Tetragonal Ca2Co2SnSi from first principles

Ca2Co2SnSi was derived from CaCoSi (P4/nmm) by making a 1 + 1 superlattice of Si and Sn (100) planes.

Method
We optimised the atoms and lattice with plane-wave PBEsol in VASP, keeping the symmetry. We then ran the hybrid HSE06 (VASP) and r2SCAN (GPAW) on the result. For comparison we relaxed it with the machine-learned potential MACE-MPA-0.

Computing times, on virtual CPUs of a shared Intel Xeon server
Method | k-points | One run
PBEsol (VASP) | 9×9×5 | not given
r2SCAN (GPAW) | 9×9×5 | 3.3 min on 8 CPUs
v2-sregTM (VASP) | 9×9×5 | not given
HSE06 (VASP) | 10×10×6 | not given
HSEsol (VASP) | 10×10×6 | not given
MACE-MPA-0 | n/a | under 1 s on 1 CPU
PBEsol+DMFT (w2dynamics) | 10×10×6 | not given
One run is the wall time to compute the 6-atom cell from scratch, at fixed geometry with those k-points, plus any analysis of its bands, orbitals and charges, which differs between methods. HSE06 (VASP) takes its exact exchange from every second k-point along each axis. HSEsol (VASP) takes its exact exchange from every second k-point along each axis. DMFT's k-points and times are for primitive cells, which can have fewer atoms, and one run covers its bands and all the iterations of its loop.

The properties listed below are for a state with no moment on Co. HSE06 tends to make a metal's bands too wide and its moments too large, so a GGA is often nearer to measurement. The density of states is a broadened average over interpolated bands, and can be 20% or more from the value at the Fermi level itself.

Structure
{"space_group": "P4mm (No. 99)", "abc_angstrom": [4.1, 4.1, 6.936], "angles": [90, 90, 90], "sites": [["Sn", "1a", 0, 0, 0.8048], ["Si", "1b", 0.5, 0.5, 0.1664], ["Ca", "1a", 0, 0, 0.3167], ["Ca", "1b", 0.5, 0.5, 0.6697], ["Co", "2c", 0, 0.5, 0.0212]]}

Properties
Formation energy (eV/atom): PBEsol gives −0.443, MACE-MPA-0 gives −0.411
Volume per atom (Å³): PBEsol gives 19.43, MACE-MPA-0 gives 20.12
Bulk modulus (GPa): MACE-MPA-0 gives 63
Density of states within 0.4 eV of E_F (states/eV per atom): PBEsol gives 0.79, HSE06 gives 0.33, r2SCAN gives 0.69

It has no band gap in PBEsol, and the states at the Fermi level are mainly Co d. It has none in HSE06 or HSEsol either. Dynamical mean-field theory (PBEsol+DMFT in w2dynamics; U = 7.3 eV and J = 0.88 eV on Co d) describes the paramagnet at 600 K. Such results depend on U and J. The paramagnet is a Fermi liquid. It has a mass enhancement of 1.3 and no large unscreened d moment.

Stability
At 0 K, MACE-MPA-0 finds no imaginary vibration in a supercell of 48 atoms.